Relaxed structures: AuCu3Sn4

Biaxial strain was applied to AuCu3Sn4 in the (001) plane. Positive strain is tensile. Indices refer to the conventional cell of the ordered crystal (C2/m). On the hexagonal axes of the simpler crystal in which Cu and Au aren't told apart, (001) is of the type {10-11}. The atoms and the rest of the lattice relaxed, so that the only stress is the imposed one.

AuCu3Sn4 (C2/m), relaxed in PBE (CP2K):
{"group": "C2/m", "cell": {"a": 12.822, "b": 4.307, "c": 7.437, "beta": 125.34}, "sites": [["Au", "2a", 0, 0, 0], ["Cu", "2d", 0, 0.5, 0.5], ["Cu", "4i", 0.2442, 0.5, 0.7374], ["Sn", "4i", 0.1264, 0, 0.4678], ["Sn", "4i", 0.1325, 0.5, 0.9593]]}

AuCu3Sn4 (C2/m), -0.8% biaxial strain in the (001) plane, relaxed in PBEsol (our DFT code):
{"group": "C2/m", "cell": {"a": 12.394, "b": 4.159, "c": 7.245, "beta": 124.73}, "sites": [["Au", "2a", 0, 0, 0], ["Cu", "2d", 0, 0.5, 0.5], ["Cu", "4i", 0.2439, 0.5, 0.736], ["Sn", "4i", 0.1264, 0, 0.4669], ["Sn", "4i", 0.1343, 0.5, 0.9594]]}

AuCu3Sn4 (C2/m), -0.8% biaxial strain in the (001) plane, relaxed in r2SCAN (our DFT code):
{"group": "C2/m", "cell": {"a": 12.464, "b": 4.183, "c": 7.28, "beta": 124.69}, "sites": [["Au", "2a", 0, 0, 0], ["Cu", "2d", 0, 0.5, 0.5], ["Cu", "4i", 0.2435, 0.5, 0.7361], ["Sn", "4i", 0.1267, 0, 0.4672], ["Sn", "4i", 0.1345, 0.5, 0.9603]]}

AuCu3Sn4 (C2/m), +0.8% biaxial strain in the (001) plane, relaxed in PBEsol (our DFT code):
{"group": "C2/m", "cell": {"a": 12.479, "b": 4.227, "c": 7.203, "beta": 124.69}, "sites": [["Au", "2a", 0, 0, 0], ["Cu", "2d", 0, 0.5, 0.5], ["Cu", "4i", 0.2438, 0.5, 0.7507], ["Sn", "4i", 0.1265, 0, 0.7824], ["Sn", "4i", 0.1334, 0.5, 0.305]]}

AuCu3Sn4 (C2/m), +0.8% biaxial strain in the (001) plane, relaxed in r2SCAN (our DFT code):
{"group": "C2/m", "cell": {"a": 12.562, "b": 4.25, "c": 7.236, "beta": 124.67}, "sites": [["Au", "2a", 0, 0, 0], ["Cu", "2d", 0, 0.5, 0.5], ["Cu", "4i", 0.2435, 0.5, 0.7502], ["Sn", "4i", 0.1264, 0, 0.7821], ["Sn", "4i", 0.1339, 0.5, 0.3047]]}

AuCu3Sn4 (C2/m), +1.6% biaxial strain in the (001) plane, relaxed in PBEsol (our DFT code):
{"group": "C2/m", "cell": {"a": 12.423, "b": 4.26, "c": 7.184, "beta": 124.0}, "sites": [["Au", "2a", 0, 0, 0], ["Cu", "2d", 0, 0.5, 0.5], ["Cu", "4i", 0.2439, 0.5, 0.7503], ["Sn", "4i", 0.1263, 0, 0.7801], ["Sn", "4i", 0.133, 0.5, 0.303]]}

AuCu3Sn4 (C2/m), +1.6% biaxial strain in the (001) plane, relaxed in r2SCAN (our DFT code):
{"group": "C2/m", "cell": {"a": 12.504, "b": 4.284, "c": 7.219, "beta": 123.99}, "sites": [["Au", "2a", 0, 0, 0], ["Cu", "2d", 0, 0.5, 0.5], ["Cu", "4i", 0.2434, 0.5, 0.7498], ["Sn", "4i", 0.1261, 0, 0.7798], ["Sn", "4i", 0.1335, 0.5, 0.3027]]}

AuCu3Sn4 (C2/m), +1.6% biaxial strain in the (001) plane, relaxed in PBE (CP2K):
{"group": "C2/m", "cell": {"a": 12.725, "b": 4.377, "c": 7.404, "beta": 124.14}, "sites": [["Au", "2a", 0, 0, 0], ["Cu", "2d", 0, 0.5, 0.5], ["Cu", "4i", 0.2441, 0.5, 0.7499], ["Sn", "4i", 0.1262, 0, 0.7812], ["Sn", "4i", 0.1318, 0.5, 0.3019]]}

AuCu3Sn4 (C2/m), +1.6% biaxial strain in the (001) plane, other dimensions held, relaxed in PBEsol (our DFT code):
{"group": "C2/m", "cell": {"a": 12.56, "b": 4.26, "c": 7.262, "beta": 124.67}, "sites": [["Au", "2a", 0, 0, 0], ["Cu", "2d", 0, 0.5, 0.5], ["Cu", "4i", 0.2438, 0.5, 0.7503], ["Sn", "4i", 0.1264, 0, 0.7825], ["Sn", "4i", 0.1329, 0.5, 0.3046]]}

AuCu3Sn4 (C2/m), +1.6% biaxial strain in the (001) plane, other dimensions held, relaxed in r2SCAN (our DFT code):
{"group": "C2/m", "cell": {"a": 12.642, "b": 4.284, "c": 7.295, "beta": 124.65}, "sites": [["Au", "2a", 0, 0, 0], ["Cu", "2d", 0, 0.5, 0.5], ["Cu", "4i", 0.2434, 0.5, 0.7499], ["Sn", "4i", 0.1263, 0, 0.7821], ["Sn", "4i", 0.1335, 0.5, 0.3043]]}
